Relaxed structures: PdPtGe

Films of PdPtGe with (10-10) faces were cut to different thicknesses. Each has the bulk's composition, and bare surfaces. Indices refer to the conventional cell of the ordered crystal (P63mc). The in-plane lattice was held at the bulk's, and all atoms relaxed.

The (10-10) surface of PdPtGe (P63mc), 3.5 Å film, relaxed in r2SCAN:
6
Lattice="4.0898 0 0 0 6.619 0 0 0 15.3615" pbc="T T F"
Ge 0 4.049 6.136
Pt 0 1.775 7.067
Pd 2.045 3.51 7.5
Pd 2.045 0.2 7.861
Pt 0 5.084 8.294
Ge 0 0.74 9.225

The (10-10) surface of PdPtGe (P63mc), 3.5 Å film, relaxed in PBEsol:
6
Lattice="4.0906 0 0 0 6.4778 0 0 0 15.3615" pbc="T T F"
Ge 0 3.968 6.096
Pt 0 1.725 7.087
Pd 2.045 3.441 7.469
Pd 2.045 0.202 7.892
Pt 0 4.964 8.275
Ge 0 0.729 9.265

The (10-10) surface of PdPtGe (P63mc), 7.1 Å film, relaxed in r2SCAN:
12
Lattice="4.0898 0 0 0 6.619 0 0 0 18.9037" pbc="T T F"
Ge 0 4.214 6.497
Pt 0 1.766 6.758
Pd 2.045 3.39 7.568
Pd 2.045 0.034 7.658
Pt 0 5.045 8.841
Ge 0 0.908 8.952
Ge 2.045 4.217 9.951
Pt 2.045 1.736 10.063
Pd 0 3.344 11.246
Pd 0 0.081 11.336
Pt 2.045 5.075 12.146
Ge 2.045 0.905 12.406

The (10-10) surface of PdPtGe (P63mc), 7.1 Å film, relaxed in PBEsol:
12
Lattice="4.0906 0 0 0 6.4778 0 0 0 18.9037" pbc="T T F"
Ge 0 4.188 6.499
Pt 0 1.723 6.737
Pd 2.045 3.317 7.571
Pd 2.045 6.469 7.634
Ge 0 0.898 8.937
Pt 0 4.912 8.87
Pt 2.045 1.673 10.034
Ge 2.045 4.137 9.967
Pd 0 0.078 11.332
Pd 0 3.23 11.269
Pt 2.045 4.961 12.166
Ge 2.045 0.949 12.405

The (10-10) surface of PdPtGe (P63mc), 10.6 Å film, relaxed in r2SCAN:
18
Lattice="4.0898 0 0 0 6.619 0 0 0 22.4459" pbc="T T F"
Ge 0 4.23 6.483
Pt 0 1.79 6.747
Pd 2.045 0.045 7.615
Pd 2.045 3.409 7.601
Pt 0 5.034 8.844
Ge 0 0.893 8.917
Ge 2.045 4.268 9.989
Pt 2.045 1.718 10.08
Pd 0 3.305 11.177
Pd 0 6.614 11.269
Pt 2.045 5.027 12.366
Ge 2.045 0.958 12.456
Ge 0 4.202 13.529
Pt 0 1.724 13.602
Pd 2.045 0.099 14.845
Pd 2.045 3.355 14.831
Pt 0 5.099 15.699
Ge 0 0.921 15.963

The (10-10) surface of PdPtGe (P63mc), 10.6 Å film, relaxed in PBEsol:
18
Lattice="4.0906 0 0 0 6.4778 0 0 0 22.4459" pbc="T T F"
Ge 0 4.186 6.471
Pt 0 1.738 6.725
Pd 2.045 0.023 7.616
Pd 2.045 3.329 7.601
Ge 0 0.901 8.912
Pt 0 4.909 8.852
Ge 2.045 4.195 9.992
Pt 2.045 1.663 10.076
Pd 0 3.221 11.183
Pd 0 6.459 11.263
Pt 2.045 4.902 12.369
Ge 2.045 0.956 12.454
Ge 0 4.139 13.534
Pt 0 1.67 13.594
Pd 2.045 0.09 14.844
Pd 2.045 3.261 14.83
Pt 0 4.977 15.721
Ge 0 0.947 15.975

The (10-10) surface of PdPtGe (P63mc), 14.2 Å film, relaxed in r2SCAN:
24
Lattice="4.0898 0 0 0 6.619 0 0 0 25.9881" pbc="T T F"
Ge 0 4.2 6.506
Pt 0 1.766 6.748
Pd 2.045 0.035 7.627
Pd 2.045 3.391 7.627
Ge 0 0.902 8.93
Pt 0 5.04 8.853
Ge 2.045 4.301 10.012
Pt 2.045 1.767 10.064
Pd 0 3.331 11.215
Pd 0 6.604 11.257
Ge 2.045 0.959 12.403
Pt 2.045 5.036 12.404
Pt 0 1.727 13.584
Ge 0 4.269 13.585
Pd 2.045 3.295 14.731
Pd 2.045 0.022 14.773
Pt 0 5.077 15.924
Ge 0 0.991 15.976
Pt 2.045 1.73 17.135
Ge 2.045 4.212 17.059
Pd 0 0.082 18.361
Pd 0 3.345 18.361
Pt 2.045 5.075 19.24
Ge 2.045 0.891 19.482

The (10-10) surface of PdPtGe (P63mc), 14.2 Å film, relaxed in PBEsol:
24
Lattice="4.0906 0 0 0 6.4778 0 0 0 25.9881" pbc="T T F"
Ge 0 4.154 6.493
Pt 0 1.712 6.724
Pd 2.045 0.006 7.62
Pd 2.045 3.31 7.625
Ge 0 0.906 8.92
Pt 0 4.914 8.86
Ge 2.045 4.23 10.013
Pt 2.045 1.713 10.055
Pd 0 3.244 11.219
Pd 0 6.462 11.255
Ge 2.045 0.969 12.403
Pt 2.045 4.916 12.4
Pt 0 1.677 13.589
Ge 0 4.208 13.585
Pd 2.045 3.223 14.733
Pd 2.045 0.005 14.769
Pt 0 4.952 15.934
Ge 0 0.991 15.975
Pt 2.045 1.675 17.128
Ge 2.045 4.145 17.068
Pd 0 0.071 18.363
Pd 0 3.245 18.368
Pt 2.045 4.951 19.265
Ge 2.045 0.915 19.495
